Monoclinic Pb2Sn4SSe5 from first principles

The starting structure is that of PbSn2Se3 (P-3m1), with 1/6 of the Se replaced by S in one ordered arrangement.

We optimised the atoms and lattice with plane-wave r2SCAN in VASP, keeping the symmetry. We then ran GLLB-SC (GPAW) on the result. For comparison we relaxed it with PBE (VASP) and the machine-learned potential MACE-MPA-0.

Computing times, on virtual CPUs of a shared server
Method | k-points | One run
r2SCAN (VASP) | 6×4×6 | not given
r2SCAN (GPAW) | 6×4×6 | 15 min on 8 CPUs
PBE (VASP) | 6×4×6 | not given
GLLB-SC (GPAW) | 6×4×6 | 2.3 min on 6 CPUs
SCAN (VASP) | 6×4×6 | not given
HSE06@PBE (GPAW) | 3×2×3 | 4.7 min on 4 CPUs
MACE-MPA-0 | n/a | under 1 s on 1 CPU
One run is the wall time to compute the 12-atom cell from scratch, at fixed geometry with those k-points, plus any analysis of its bands, orbitals and charges, which differs between methods.

Spin-orbit coupling is left out of the properties listed below, though the crystal holds Pb. The formation energy's elemental references include the S8 molecule.

The crystal is monoclinic (Cm). Its primitive cell in POSCAR format:
Pb2Sn4SSe5
1.0
0 -4.2646 0
7.56 0 0.0582
-3.7104 2.1323 10.4131
S Se Sn Pb
1 5 4 2
Direct
0.5855 0.2296 0.171
0.0845 0.7377 0.169
0.9115 0.2278 0.823
0.2483 0.239 0.4965
0.4145 0.7335 0.8291
0.7472 0.7291 0.4944
0.3325 0.0167 0.6651
0.6662 0.0284 0.3323
0.8339 0.5186 0.6678
0.1688 0.5157 0.3376
0.0053 0.016 0.0107
0.5018 0.5077 0.0035

Band gap (eV): r2SCAN gives 0.23, PBE gives 0.12, GLLB-SC gives 0.35
Formation energy (eV/atom): r2SCAN gives −0.495, PBE gives −0.471, MACE-MPA-0 gives −0.473
Volume per atom (Å³): r2SCAN gives 28.05, PBE gives 28.29, MACE-MPA-0 gives 28.09
Bulk modulus (GPa): MACE-MPA-0 gives 44
Harmonic-mean electron mass (m_e): GLLB-SC gives 0.196
Harmonic-mean hole mass (m_e): GLLB-SC gives 0.14

The r2SCAN gap is so narrow that the bands may be crossed or inverted.

At 0 K, MACE-MPA-0 finds no imaginary vibration in a supercell of 24 atoms.